Relaxed structures: NbVZn6

Biaxial strain was applied to NbVZn6 in the (001) plane. Positive strain is tensile. The atoms and the rest of the lattice relaxed, so that the only stress is the imposed one.

NbVZn6 (P4/mmm), -1.5% biaxial strain in the (001) plane, relaxed in PBE (GPAW):
{"group": "P4/mmm", "cell": {"a": 3.825, "c": 7.846}, "sites": [["Nb", "1a", 0, 0, 0], ["V", "1b", 0, 0, 0.5], ["Zn", "1c", 0.5, 0.5, 0], ["Zn", "1d", 0.5, 0.5, 0.5], ["Zn", "4i", 0, 0.5, 0.2575]]}

NbVZn6 (P4/mmm), +1.5% biaxial strain in the (001) plane, relaxed in PBE (GPAW):
{"group": "P4/mmm", "cell": {"a": 3.942, "c": 7.619}, "sites": [["Nb", "1a", 0, 0, 0], ["V", "1b", 0, 0, 0.5], ["Zn", "1c", 0.5, 0.5, 0], ["Zn", "1d", 0.5, 0.5, 0.5], ["Zn", "4i", 0, 0.5, 0.2576]]}

NbVZn6 (P4/mmm), +3% biaxial strain in the (001) plane, relaxed in PBE (GPAW):
{"group": "P4/mmm", "cell": {"a": 4.0, "c": 7.504}, "sites": [["Nb", "1a", 0, 0, 0], ["V", "1b", 0, 0, 0.5], ["Zn", "1c", 0.5, 0.5, 0], ["Zn", "1d", 0.5, 0.5, 0.5], ["Zn", "4i", 0, 0.5, 0.2577]]}

NbVZn6 (P4/mmm), +3% biaxial strain in the (001) plane, other dimensions held, relaxed in PBE (GPAW):
{"group": "P4/mmm", "cell": {"a": 4.0, "c": 7.731}, "sites": [["Nb", "1a", 0, 0, 0], ["V", "1b", 0, 0, 0.5], ["Zn", "1c", 0.5, 0.5, 0], ["Zn", "1d", 0.5, 0.5, 0.5], ["Zn", "4i", 0, 0.5, 0.2572]]}
